Relaxed structures: Cr2HfTiN4

Shear strain was applied to Cr2HfTiN4 between [100] and [010]. The strain is the decrease of the right angle between them, in hundredths of a radian. Indices refer to the conventional cell of the ordered crystal (P2/m). On the hexagonal axes of the simpler crystal in which Ti and Hf aren't told apart, [010] is of the type <11-20>. Only the atoms relaxed in the strained cells.

Cr2HfTiN4 (P2/m), spin-polarized, relaxed in PBE (VASP):
{"group": "P2/m", "cell": {"a": 5.066, "b": 3.086, "c": 5.326, "beta": 110.61}, "sites": [["Cr", "1e", 0.5, 0.5, 0], ["Cr", "1g", 0.5, 0, 0.5], ["Hf", "1f", 0, 0.5, 0.5], ["N", "2m", 0.2643, 0, 0.7596], ["N", "2n", 0.2608, 0.5, 0.2485], ["Ti", "1a", 0, 0, 0]]}

Cr2HfTiN4 (P2/m), +1.2% shear strain between [100] and [010], spin-polarized, relaxed in PBE (VASP):
{"group": "P-1", "cell": {"a": 3.087, "b": 5.067, "c": 5.325, "alpha": 69.39, "beta": 89.76, "gamma": 89.31}, "sites": [["Cr", "1e", 0.5, 0.5, 0], ["Cr", "1g", 0, 0.5, 0.5], ["Hf", "1f", 0.5, 0, 0.5], ["N", "2i", 0.0007, 0.7357, 0.7596], ["N", "2i", 0.4999, 0.7392, 0.2485], ["Ti", "1a", 0, 0, 0]]}

Cr2HfTiN4 (P2/m), +2.4% shear strain between [100] and [010], spin-polarized, relaxed in PBE (VASP):
{"group": "P-1", "cell": {"a": 3.087, "b": 5.067, "c": 5.325, "alpha": 69.39, "beta": 89.52, "gamma": 88.62}, "sites": [["Cr", "1e", 0.5, 0.5, 0], ["Cr", "1g", 0, 0.5, 0.5], ["Hf", "1f", 0.5, 0, 0.5], ["N", "2i", 0.0014, 0.7357, 0.7596], ["N", "2i", 0.4998, 0.7392, 0.2485], ["Ti", "1a", 0, 0, 0]]}

Cr2HfTiN4 (P2/m), +3.6% shear strain between [100] and [010], spin-polarized, relaxed in PBE (VASP):
{"group": "P-1", "cell": {"a": 3.087, "b": 5.067, "c": 5.325, "alpha": 69.38, "beta": 89.27, "gamma": 87.94}, "sites": [["Cr", "1e", 0.5, 0.5, 0], ["Cr", "1g", 0, 0.5, 0.5], ["Hf", "1f", 0.5, 0, 0.5], ["N", "2i", 0.0021, 0.7357, 0.7596], ["N", "2i", 0.4998, 0.7392, 0.2485], ["Ti", "1a", 0, 0, 0]]}
